Relaxed structures from a DFT study of interstitial H in Ge (Fd-3m)

They can include metastable forms and reference structures, such as a clean host or a free molecule. Learned potentials proposed many of the starting structures, and made any amorphous part.

A periodic cell (Ge54H, charge +1), relaxed in r2SCAN:
55
Lattice="8.5147 -8.5147 0 8.5147 0 8.5147 0 -8.5147 8.5147" pbc="T T T"
Ge 4.942 -3.523 2.135
Ge 2.171 -0.747 2.141
Ge 7.579 -6.163 2.373
Ge 9.213 -10.646 3.544
Ge 3.537 -4.964 3.547
Ge 6.34 -7.86 3.597
Ge 7.816 -9.236 4.98
Ge 4.962 -6.368 4.965
Ge 10.645 -6.392 4.976
Ge 2.125 -3.538 4.957
Ge 7.788 -3.526 4.98
Ge 4.958 -0.7 4.958
Ge 9.218 -13.477 6.374
Ge 6.39 -10.657 6.395
Ge 12.057 -10.634 6.382
Ge 3.575 -7.824 6.365
Ge 9.22 -7.8 6.397
Ge 6.387 -4.965 6.397
Ge 2.199 -6.34 7.733
Ge 7.819 -12.064 7.809
Ge 4.979 -9.228 7.803
Ge 10.641 -9.222 7.797
Ge 7.804 -6.382 7.805
Ge 13.476 -6.396 7.808
Ge 10.643 -3.555 7.804
Ge 4.96 -3.539 7.789
Ge 7.758 -0.758 7.751
Ge 9.452 -16.529 8.97
Ge 12.078 -13.475 9.238
Ge 6.328 -13.426 9.216
Ge 3.557 -10.651 9.219
Ge 14.894 -10.657 9.239
Ge 9.223 -10.634 9.228
Ge 6.391 -7.803 9.227
Ge 12.052 -7.804 9.228
Ge 9.224 -4.967 9.23
H 8.554 -15.516 9.876
Ge 10.645 -12.051 10.626
Ge 7.803 -9.222 10.638
Ge 13.463 -9.234 10.626
Ge 4.977 -6.385 10.636
Ge 10.639 -6.386 10.638
Ge 7.804 -3.556 10.639
Ge 12.065 -16.3 12.06
Ge 14.903 -13.483 12.07
Ge 9.263 -13.421 12.124
Ge 12.066 -10.653 12.075
Ge 6.382 -10.63 12.065
Ge 9.225 -7.807 12.06
Ge 13.485 -12.071 13.482
Ge 10.643 -9.225 13.468
Ge 7.809 -6.391 13.47
Ge 14.894 -16.307 14.892
Ge 12.067 -13.485 14.91
Ge 9.237 -10.652 14.895

A periodic cell (Ge54H, charge -1), relaxed in r2SCAN:
55
Lattice="8.5147 -8.5147 0 8.5147 0 8.5147 0 -8.5147 8.5147" pbc="T T T"
Ge 7.504 -6.689 1.786
Ge 4.986 -3.48 2.148
Ge 2.196 -0.69 2.145
Ge 9.257 -10.612 3.565
Ge 6.357 -7.83 3.608
Ge 3.575 -4.93 3.566
Ge 10.606 -6.341 4.925
Ge 7.847 -3.581 4.921
Ge 7.834 -9.197 4.987
Ge 4.992 -6.352 4.987
Ge 2.157 -3.516 4.993
Ge 5 -0.671 5.003
Ge 9.242 -13.46 6.407
Ge 6.398 -10.62 6.381
Ge 12.09 -10.61 6.429
Ge 3.568 -7.789 6.379
Ge 9.262 -7.781 6.409
Ge 6.407 -4.924 6.408
Ge 7.817 -12.019 7.802
Ge 4.988 -9.199 7.803
Ge 10.661 -9.199 7.844
Ge 2.168 -6.371 7.801
Ge 7.824 -6.362 7.81
Ge 13.477 -6.365 7.821
Ge 4.986 -3.526 7.842
Ge 10.655 -3.53 7.8
Ge 7.818 -0.709 7.82
Ge 9.324 -16.363 9.197
Ge 6.343 -13.381 9.199
Ge 3.571 -10.62 9.234
Ge 6.406 -7.782 9.24
H 15.136 -7.573 9.236
Ge 9.243 -4.944 9.248
Ge 12.064 -13.458 9.258
Ge 9.244 -10.636 9.26
Ge 14.909 -10.617 9.273
Ge 12.086 -7.791 9.275
Ge 10.575 -12.125 10.698
Ge 13.444 -9.259 10.708
Ge 7.818 -9.204 10.657
Ge 4.981 -6.369 10.654
Ge 10.662 -6.36 10.665
Ge 7.826 -3.526 10.664
Ge 9.04 -13.662 11.937
Ge 12.087 -16.288 12.111
Ge 14.914 -13.46 12.088
Ge 12.019 -10.681 12.087
Ge 6.413 -10.612 12.112
Ge 9.241 -7.785 12.089
Ge 13.473 -12.059 13.501
Ge 10.641 -9.229 13.501
Ge 7.817 -6.369 13.498
Ge 12.037 -13.491 14.907
Ge 9.207 -10.665 14.904
Ge 14.926 -16.289 14.952

A periodic cell (Ge54H, atomic moments summing to 0.5 μB), relaxed in r2SCAN:
55
Lattice="8.5147 -8.5147 0 8.5147 0 8.5147 0 -8.5147 8.5147" pbc="T T T"
Ge 4.953 -3.526 2.123
Ge 2.178 -0.756 2.125
Ge 7.56 -6.126 2.359
Ge 9.224 -10.644 3.544
Ge 6.345 -7.825 3.589
Ge 3.555 -4.963 3.55
Ge 7.809 -9.226 4.959
Ge 4.963 -6.386 4.967
Ge 10.638 -6.388 4.964
Ge 2.127 -3.549 4.958
Ge 7.806 -3.527 4.979
Ge 4.965 -0.699 4.962
Ge 9.222 -13.481 6.389
Ge 6.389 -10.642 6.392
Ge 12.06 -10.64 6.384
Ge 3.568 -7.8 6.365
Ge 9.219 -7.803 6.391
Ge 6.387 -4.965 6.389
Ge 2.185 -6.366 7.744
Ge 7.808 -12.062 7.806
Ge 4.962 -9.223 7.795
Ge 10.639 -9.225 7.799
Ge 7.802 -6.382 7.803
Ge 13.479 -6.386 7.809
Ge 4.966 -3.546 7.795
Ge 10.644 -3.538 7.799
Ge 7.789 -0.755 7.751
Ge 0.96 -8.052 8.982
Ge 12.063 -13.481 9.228
Ge 6.328 -13.421 9.228
Ge 3.558 -10.648 9.229
Ge 9.221 -10.64 9.232
Ge 14.902 -10.643 9.226
Ge 6.383 -7.808 9.224
Ge 12.058 -7.805 9.23
Ge 9.23 -4.963 9.222
H 8.531 -15.57 9.909
Ge 10.64 -12.061 10.638
Ge 7.798 -9.223 10.642
Ge 13.48 -9.224 10.635
Ge 4.969 -6.384 10.635
Ge 10.646 -6.38 10.64
Ge 7.807 -3.549 10.633
Ge 12.061 -16.312 12.06
Ge 14.903 -13.479 12.066
Ge 9.237 -13.425 12.12
Ge 6.383 -10.642 12.071
Ge 12.063 -10.644 12.07
Ge 9.227 -7.805 12.061
Ge 13.483 -12.065 13.482
Ge 10.643 -9.223 13.474
Ge 7.808 -6.387 13.474
Ge 14.902 -16.31 14.906
Ge 12.059 -13.483 14.908
Ge 9.223 -10.652 14.891

A periodic cell (Ge54H, charge +1), relaxed in r2SCAN:
55
Lattice="8.5147 -8.5147 0 8.5147 0 8.5147 0 -8.5147 8.5147" pbc="T T T"
Ge 7.785 -6.382 2.14
Ge 4.941 -3.523 2.144
Ge 2.114 -0.686 2.147
Ge 9.21 -10.617 3.571
Ge 6.366 -7.779 3.588
Ge 3.531 -4.941 3.576
Ge 7.793 -9.203 4.982
Ge 4.945 -6.357 4.989
Ge 10.647 -6.371 4.994
Ge 2.113 -3.518 4.978
Ge 7.782 -3.508 4.996
Ge 4.964 -0.68 4.971
Ge 9.223 -13.467 6.394
Ge 6.381 -10.606 6.425
Ge 12.058 -10.618 6.39
Ge 3.528 -7.775 6.414
Ge 9.195 -7.759 6.397
Ge 6.358 -4.931 6.412
Ge 7.761 -12.094 7.797
Ge 4.944 -9.196 7.826
Ge 10.676 -9.14 7.766
Ge 2.102 -6.366 7.825
Ge 13.475 -6.372 7.816
Ge 7.786 -6.343 7.819
Ge 4.956 -3.498 7.824
Ge 10.631 -3.525 7.827
Ge 7.795 -0.686 7.818
Ge 8.998 -10.387 9.018
Ge 12.073 -13.472 9.225
Ge 6.335 -7.737 9.234
Ge 9.209 -4.938 9.25
Ge 9.212 -16.303 9.25
Ge 6.357 -13.468 9.269
Ge 3.53 -10.615 9.251
Ge 14.9 -10.617 9.252
Ge 12.055 -7.768 9.265
H 9.944 -11.13 10.126
Ge 13.483 -9.198 10.653
Ge 7.721 -9.129 10.665
Ge 10.629 -6.351 10.658
Ge 4.95 -6.348 10.663
Ge 7.794 -3.524 10.662
Ge 10.839 -12.232 10.922
Ge 12.052 -16.296 12.078
Ge 9.159 -13.506 12.141
Ge 14.901 -13.461 12.088
Ge 6.369 -10.626 12.074
Ge 9.227 -7.785 12.075
Ge 12.134 -10.582 12.168
Ge 13.509 -12.057 13.539
Ge 10.625 -9.202 13.51
Ge 7.801 -6.376 13.49
Ge 14.896 -16.3 14.92
Ge 12.051 -13.458 14.939
Ge 9.216 -10.623 14.933

A periodic cell (Ge54H, charge +1), relaxed in r2SCAN:
55
Lattice="8.5147 -8.5147 0 8.5147 0 8.5147 0 -8.5147 8.5147" pbc="T T T"
Ge 7.824 -6.315 2.113
Ge 4.977 -3.536 2.137
Ge 2.135 -0.707 2.136
Ge 6.594 -8.031 3.324
Ge 9.256 -10.678 3.542
Ge 3.519 -4.944 3.531
H 5.499 -7.378 4.365
Ge 7.876 -9.28 4.976
Ge 10.662 -6.38 4.964
Ge 2.131 -3.552 4.971
Ge 7.817 -3.53 4.957
Ge 4.974 -0.704 4.966
Ge 4.745 -6.207 5.215
Ge 9.21 -13.469 6.396
Ge 6.373 -10.629 6.385
Ge 12.073 -10.644 6.382
Ge 9.244 -7.796 6.384
Ge 6.444 -4.942 6.424
Ge 3.452 -7.839 6.49
Ge 7.801 -12.037 7.798
Ge 4.966 -9.222 7.822
Ge 10.649 -9.229 7.792
Ge 7.821 -6.406 7.815
Ge 13.491 -6.384 7.799
Ge 4.96 -3.559 7.797
Ge 10.652 -3.552 7.809
Ge 7.806 -0.706 7.801
Ge 2.077 -6.357 7.856
Ge 6.374 -13.456 9.216
Ge 12.068 -13.478 9.244
Ge 14.924 -10.684 9.197
Ge 3.547 -10.647 9.24
Ge 9.226 -10.63 9.227
Ge 6.385 -7.801 9.238
Ge 12.068 -7.804 9.211
Ge 9.244 -4.981 9.23
Ge 9.205 -16.329 9.256
Ge 10.648 -12.045 10.634
Ge 13.454 -9.3 10.564
Ge 7.809 -9.218 10.641
Ge 4.971 -6.384 10.649
Ge 10.648 -6.412 10.643
Ge 7.819 -3.569 10.637
Ge 12.071 -16.318 12.071
Ge 9.251 -13.462 12.084
Ge 14.908 -13.482 12.07
Ge 6.392 -10.631 12.071
Ge 12.068 -10.645 12.082
Ge 9.221 -7.803 12.075
Ge 13.49 -12.064 13.478
Ge 10.633 -9.225 13.477
Ge 7.807 -6.382 13.483
Ge 14.907 -16.316 14.906
Ge 12.073 -13.475 14.911
Ge 9.232 -10.646 14.922

A periodic cell (Ge54H, atomic moments summing to 0.6 μB), relaxed in r2SCAN:
55
Lattice="8.5147 -8.5147 0 8.5147 0 8.5147 0 -8.5147 8.5147" pbc="T T T"
Ge 4.978 -3.565 2.11
Ge 2.137 -0.743 2.119
Ge 7.786 -6.439 2.172
Ge 3.545 -4.97 3.542
Ge 9.235 -10.677 3.553
Ge 6.366 -7.853 3.605
Ge 7.803 -9.289 4.988
Ge 4.943 -6.392 4.969
Ge 10.644 -6.431 4.968
Ge 2.128 -3.576 4.969
Ge 7.805 -3.572 4.966
Ge 4.969 -0.743 4.965
H 5.523 -8.577 6.195
Ge 9.239 -13.533 6.396
Ge 6.455 -10.777 6.422
Ge 12.065 -10.674 6.397
Ge 3.491 -7.782 6.406
Ge 9.226 -7.848 6.398
Ge 6.385 -4.99 6.395
Ge 5.055 -9.231 7.732
Ge 7.852 -12.167 7.839
Ge 10.646 -9.262 7.813
Ge 2.091 -6.398 7.85
Ge 7.826 -6.399 7.795
Ge 13.484 -6.428 7.81
Ge 4.966 -3.578 7.812
Ge 10.655 -3.576 7.793
Ge 7.804 -0.743 7.813
Ge 12.062 -13.504 9.247
Ge 3.562 -10.657 9.198
Ge 9.238 -10.688 9.242
Ge 14.9 -10.676 9.243
Ge 6.415 -7.816 9.217
Ge 12.067 -7.841 9.241
Ge 9.237 -4.985 9.231
Ge 9.204 -16.356 9.261
Ge 6.388 -13.541 9.256
Ge 7.812 -9.256 10.634
Ge 4.971 -6.426 10.635
Ge 10.65 -6.41 10.64
Ge 7.811 -3.58 10.646
Ge 10.652 -12.091 10.672
Ge 13.482 -9.258 10.659
Ge 12.067 -16.355 12.066
Ge 9.224 -13.518 12.082
Ge 14.906 -13.523 12.065
Ge 6.39 -10.668 12.064
Ge 12.075 -10.674 12.097
Ge 9.231 -7.832 12.063
Ge 13.492 -12.115 13.488
Ge 10.641 -9.253 13.487
Ge 7.809 -6.426 13.484
Ge 14.903 -16.358 14.911
Ge 12.065 -13.529 14.909
Ge 9.223 -10.672 14.911

A periodic cell (Ge54H, charge -1), relaxed in r2SCAN:
55
Lattice="8.5147 -8.5147 0 8.5147 0 8.5147 0 -8.5147 8.5147" pbc="T T T"
Ge 7.824 -6.375 2.138
Ge 4.977 -3.55 2.136
Ge 2.142 -0.713 2.149
Ge 9.226 -10.623 3.587
Ge 6.444 -7.752 3.62
Ge 3.541 -4.965 3.557
Ge 7.843 -9.197 5.02
Ge 4.969 -6.364 4.97
Ge 10.658 -6.39 5.002
Ge 2.139 -3.537 4.971
Ge 7.821 -3.544 4.969
Ge 4.984 -0.71 4.976
Ge 9.234 -13.473 6.402
Ge 6.397 -10.642 6.402
Ge 12.061 -10.628 6.405
Ge 3.564 -7.798 6.403
Ge 6.403 -4.972 6.394
Ge 9.261 -7.81 6.459
Ge 7.812 -12.058 7.822
Ge 4.982 -9.221 7.818
Ge 2.139 -6.38 7.819
Ge 7.838 -6.365 7.833
Ge 4.973 -3.554 7.777
Ge 10.64 -3.565 7.835
Ge 7.835 -0.7 7.782
Ge 10.717 -9.179 7.873
Ge 13.449 -6.453 7.884
Ge 14.963 -10.689 9.147
Ge 9.238 -16.325 9.246
Ge 6.392 -13.491 9.234
Ge 12.083 -13.472 9.242
Ge 3.556 -10.641 9.239
Ge 9.249 -10.636 9.229
Ge 6.402 -7.795 9.241
Ge 9.242 -4.973 9.305
Ge 12.206 -7.947 9.432
Ge 10.697 -6.423 10.611
Ge 10.654 -12.056 10.654
Ge 7.827 -9.22 10.65
Ge 4.985 -6.379 10.66
Ge 7.795 -3.517 10.688
Ge 13.814 -9.535 10.938
H 14.874 -10.537 11.794
Ge 12.075 -16.313 12.087
Ge 9.252 -13.485 12.087
Ge 14.901 -13.469 12.1
Ge 12.04 -10.688 12.141
Ge 6.401 -10.64 12.07
Ge 9.24 -7.781 12.075
Ge 13.465 -12.103 13.547
Ge 10.647 -9.208 13.484
Ge 7.81 -6.382 13.49
Ge 14.903 -16.305 14.925
Ge 9.253 -10.643 14.91
Ge 12.078 -13.516 14.98

A periodic cell (Ge54H, charge -1), relaxed in r2SCAN:
55
Lattice="8.5147 -8.5147 0 8.5147 0 8.5147 0 -8.5147 8.5147" pbc="T T T"
Ge 7.824 -6.398 2.142
Ge 4.959 -3.533 2.145
Ge 2.116 -0.721 2.064
Ge 9.228 -10.641 3.53
Ge 6.385 -7.809 3.563
Ge 3.545 -4.97 3.564
Ge 10.636 -6.425 4.931
Ge 4.932 -0.73 4.927
Ge 7.81 -9.236 4.965
Ge 4.966 -6.389 4.978
Ge 2.119 -3.543 4.964
Ge 7.823 -3.537 4.98
Ge 9.224 -13.484 6.395
Ge 6.383 -10.647 6.395
Ge 12.064 -10.648 6.391
Ge 3.542 -7.811 6.398
Ge 9.223 -7.807 6.392
Ge 6.391 -4.963 6.395
Ge 7.724 -0.614 7.649
Ge 10.719 -3.612 7.672
Ge 7.797 -12.071 7.814
Ge 4.964 -9.234 7.813
Ge 10.649 -9.221 7.806
Ge 2.121 -6.39 7.815
Ge 7.814 -6.383 7.811
Ge 4.974 -3.539 7.812
Ge 13.478 -6.381 7.938
Ge 9.177 -16.353 9.186
Ge 12.069 -13.484 9.229
Ge 3.52 -10.687 9.193
Ge 9.227 -10.645 9.236
Ge 14.94 -10.589 9.177
Ge 6.384 -7.802 9.23
Ge 9.271 -4.935 9.186
Ge 6.401 -13.469 9.294
Ge 12.047 -7.824 9.286
Ge 7.8 -9.224 10.649
Ge 4.97 -6.384 10.65
Ge 7.824 -3.523 10.574
Ge 10.648 -12.069 10.65
Ge 13.491 -9.247 10.652
Ge 10.624 -6.381 10.653
Ge 12.038 -16.351 12.023
Ge 14.942 -13.44 12.011
Ge 9.225 -13.484 12.086
Ge 6.391 -10.652 12.085
Ge 12.062 -10.644 12.085
Ge 9.226 -7.81 12.085
Ge 13.515 -12.059 13.447
Ge 7.821 -6.345 13.438
Ge 10.629 -9.241 13.494
H 13.467 -14.946 13.892
Ge 14.693 -16.113 14.737
Ge 12.224 -13.651 14.779
Ge 9.221 -10.64 14.966

A periodic cell (Ge128H, charge -1), relaxed in r2SCAN:
129
Lattice="11.353 -11.353 0 11.353 0 11.353 0 -11.353 11.353" pbc="T T T"
Ge 10.594 -9.188 2.075
Ge 7.842 -6.433 2.074
Ge 4.97 -3.543 2.131
Ge 2.132 -0.706 2.13
Ge 9.244 -10.634 3.544
Ge 6.395 -7.784 3.542
Ge 12.065 -13.48 3.554
Ge 3.549 -4.964 3.554
Ge 13.462 -9.221 4.947
Ge 7.808 -3.568 4.946
Ge 10.642 -12.062 4.969
Ge 7.805 -9.224 4.952
Ge 4.967 -6.388 4.968
Ge 10.639 -6.389 4.951
Ge 2.129 -3.547 4.972
Ge 4.975 -0.701 4.975
Ge 12.061 -16.32 6.395
Ge 9.221 -13.488 6.387
Ge 14.903 -13.479 6.394
Ge 6.389 -10.64 6.381
Ge 12.065 -10.646 6.389
Ge 3.54 -7.807 6.386
Ge 9.222 -7.807 6.382
Ge 6.382 -4.964 6.387
Ge 10.638 -14.904 7.811
Ge 7.805 -12.061 7.799
Ge 13.484 -12.057 7.812
Ge 4.966 -9.224 7.798
Ge 10.645 -9.222 7.801
Ge 16.307 -9.214 7.798
Ge 2.124 -6.391 7.811
Ge 7.807 -6.384 7.8
Ge 13.478 -6.387 7.793
Ge 4.972 -3.545 7.811
Ge 10.64 -3.55 7.793
Ge 7.814 -0.721 7.799
Ge 12.049 -19.146 9.242
Ge 9.235 -16.33 9.242
Ge 14.896 -16.319 9.226
Ge 6.385 -13.482 9.223
Ge 12.062 -13.484 9.227
Ge 17.736 -13.476 9.237
Ge 3.546 -10.641 9.223
Ge 9.225 -10.642 9.226
Ge 14.906 -10.645 9.238
Ge 6.384 -7.802 9.224
Ge 12.062 -7.801 9.228
Ge 9.227 -4.967 9.228
H 17.901 -10.483 9.29
Ge 18.84 -9.544 10.312
Ge 7.8 -14.906 10.639
Ge 13.455 -14.926 10.645
Ge 4.964 -12.062 10.638
Ge 10.64 -12.066 10.643
Ge 2.122 -9.227 10.64
Ge 7.804 -9.222 10.641
Ge 13.479 -9.225 10.639
Ge 4.962 -6.387 10.642
Ge 10.645 -6.383 10.645
Ge 16.313 -6.347 10.647
Ge 7.803 -3.55 10.639
Ge 13.482 -3.547 10.632
Ge 10.683 -0.718 10.647
Ge 10.578 -17.802 10.686
Ge 16.292 -12.09 10.669
Ge 9.052 -19.329 11.92
Ge 12.027 -16.354 12.047
Ge 12.06 -21.986 12.086
Ge 14.894 -19.16 12.065
Ge 6.396 -16.321 12.087
Ge 17.738 -16.321 12.066
Ge 3.546 -13.483 12.065
Ge 9.22 -13.488 12.065
Ge 14.873 -13.509 12.062
Ge 20.578 -13.476 12.058
Ge 17.691 -10.692 12.126
Ge 6.384 -10.644 12.065
Ge 12.06 -10.644 12.066
Ge 9.224 -7.804 12.069
Ge 14.906 -7.803 12.057
Ge 12.067 -4.962 12.066
Ge 13.463 -17.746 13.477
Ge 10.636 -14.918 13.476
Ge 16.31 -14.906 13.478
Ge 7.803 -12.066 13.48
Ge 13.475 -12.071 13.477
Ge 19.168 -12.065 13.5
Ge 4.962 -9.225 13.48
Ge 10.643 -9.225 13.484
Ge 16.317 -9.214 13.499
Ge 7.803 -6.384 13.484
Ge 13.487 -6.386 13.478
Ge 10.644 -3.542 13.478
Ge 14.901 -21.999 14.911
Ge 12.034 -19.178 14.88
Ge 17.734 -19.157 14.904
Ge 9.204 -16.347 14.88
Ge 14.894 -16.328 14.896
Ge 20.582 -16.319 14.904
Ge 6.383 -13.481 14.911
Ge 12.053 -13.488 14.896
Ge 17.738 -13.487 14.898
Ge 9.223 -10.647 14.905
Ge 14.895 -10.644 14.897
Ge 12.062 -7.799 14.904
Ge 16.303 -17.746 16.318
Ge 13.475 -14.906 16.311
Ge 19.152 -14.903 16.311
Ge 10.634 -12.079 16.318
Ge 16.321 -12.06 16.31
Ge 7.8 -9.228 16.315
Ge 13.478 -9.23 16.311
Ge 10.639 -6.388 16.327
Ge 14.875 -19.173 17.729
Ge 20.57 -19.164 17.746
Ge 12.055 -16.325 17.737
Ge 17.733 -16.317 17.726
Ge 9.206 -13.507 17.728
Ge 14.899 -13.482 17.728
Ge 12.064 -10.649 17.726
Ge 17.743 -21.99 17.755
Ge 19.16 -17.71 19.145
Ge 16.319 -14.897 19.147
Ge 13.485 -12.063 19.147
Ge 10.671 -9.222 19.145
Ge 20.658 -22.049 20.534
Ge 17.688 -19.079 20.534
Ge 14.895 -16.313 20.573
Ge 12.07 -13.488 20.573

A periodic cell (Ge128H, charge +1), relaxed in r2SCAN:
129
Lattice="11.353 -11.353 0 11.353 0 11.353 0 -11.353 11.353" pbc="T T T"
Ge 7.768 -6.347 2.148
Ge 4.976 -3.555 2.14
Ge 2.193 -0.771 2.162
Ge 10.398 -8.975 2.371
Ge 12.051 -13.493 3.549
Ge 6.369 -7.801 3.55
Ge 3.541 -4.966 3.547
Ge 9.167 -10.677 3.604
Ge 10.653 -12.068 4.981
Ge 7.778 -9.208 4.994
Ge 13.484 -9.231 4.982
Ge 4.96 -6.38 4.973
Ge 10.626 -6.348 5.003
Ge 2.133 -3.544 4.971
Ge 7.8 -3.537 4.973
Ge 4.966 -0.706 4.972
Ge 12.06 -16.315 6.382
Ge 9.223 -13.49 6.387
Ge 14.898 -13.474 6.389
Ge 6.38 -10.651 6.389
Ge 12.06 -10.641 6.397
Ge 3.541 -7.8 6.386
Ge 9.22 -7.8 6.399
Ge 6.383 -4.961 6.386
Ge 10.648 -14.902 7.809
Ge 7.812 -12.062 7.804
Ge 13.482 -12.062 7.813
Ge 4.984 -9.212 7.789
Ge 10.641 -9.221 7.813
Ge 16.319 -9.228 7.811
Ge 2.128 -6.376 7.805
Ge 7.8 -6.378 7.811
Ge 13.482 -6.39 7.804
Ge 10.634 -3.554 7.797
Ge 4.965 -3.545 7.803
Ge 7.795 -0.709 7.805
Ge 12.054 -19.156 9.212
Ge 9.224 -16.323 9.219
Ge 14.899 -16.313 9.225
Ge 6.395 -13.485 9.218
Ge 12.061 -13.479 9.228
Ge 17.732 -13.478 9.225
Ge 3.589 -10.658 9.182
Ge 9.225 -10.643 9.227
Ge 14.897 -10.64 9.229
Ge 6.388 -7.8 9.227
Ge 12.063 -7.802 9.225
Ge 9.222 -4.964 9.228
Ge 10.655 -17.729 10.644
Ge 7.814 -14.899 10.642
Ge 13.484 -14.896 10.644
Ge 4.985 -12.064 10.639
Ge 10.647 -12.059 10.646
Ge 16.314 -12.064 10.645
Ge 2.198 -9.2 10.573
Ge 7.81 -9.219 10.642
Ge 13.48 -9.222 10.645
Ge 19.146 -9.233 10.643
Ge 4.968 -6.378 10.642
Ge 10.641 -6.387 10.64
Ge 16.318 -6.39 10.646
Ge 13.484 -3.563 10.641
Ge 7.798 -3.547 10.641
Ge 10.612 -0.768 10.582
Ge 0.956 -10.886 11.819
Ge 9.154 -19.087 12.033
Ge 3.58 -13.511 12.044
Ge 14.911 -19.156 12.068
Ge 6.375 -16.305 12.051
Ge 12.062 -16.308 12.064
Ge 17.74 -16.318 12.065
Ge 9.226 -13.476 12.061
Ge 14.898 -13.479 12.066
Ge 20.573 -13.493 12.07
Ge 6.395 -10.64 12.058
Ge 12.063 -10.639 12.063
Ge 17.727 -10.642 12.064
Ge 9.227 -7.804 12.062
Ge 14.897 -7.804 12.063
Ge 12.061 -4.975 12.059
H 11.378 -21.222 12.736
Ge 13.484 -17.729 13.472
Ge 10.645 -14.89 13.484
Ge 16.318 -14.901 13.479
Ge 7.809 -12.058 13.481
Ge 13.48 -12.058 13.481
Ge 19.145 -12.067 13.472
Ge 4.978 -9.224 13.479
Ge 10.646 -9.222 13.481
Ge 16.311 -9.225 13.485
Ge 7.807 -6.388 13.479
Ge 13.48 -6.388 13.483
Ge 10.644 -3.559 13.48
Ge 14.912 -21.981 14.903
Ge 17.744 -19.156 14.9
Ge 9.221 -16.299 14.904
Ge 14.908 -16.322 14.902
Ge 20.576 -16.324 14.9
Ge 6.387 -13.471 14.9
Ge 12.065 -13.476 14.901
Ge 17.739 -13.49 14.902
Ge 9.227 -10.639 14.898
Ge 14.897 -10.644 14.903
Ge 12.061 -7.805 14.9
Ge 12.09 -19.091 14.968
Ge 16.327 -17.741 16.32
Ge 13.484 -14.901 16.313
Ge 19.16 -14.908 16.319
Ge 10.643 -12.06 16.317
Ge 16.321 -12.064 16.314
Ge 7.809 -9.224 16.317
Ge 13.483 -9.221 16.319
Ge 10.647 -6.386 16.318
Ge 17.738 -21.988 17.736
Ge 14.909 -19.156 17.741
Ge 20.578 -19.156 17.733
Ge 12.071 -16.305 17.749
Ge 17.741 -16.322 17.742
Ge 9.223 -13.472 17.739
Ge 14.908 -13.488 17.73
Ge 12.066 -10.644 17.731
Ge 13.488 -12.066 19.143
Ge 10.646 -9.226 19.147
Ge 19.162 -17.745 19.157
Ge 16.324 -14.902 19.157
Ge 12.079 -13.511 20.546
Ge 20.572 -21.985 20.564
Ge 17.737 -19.156 20.575
Ge 14.906 -16.326 20.57
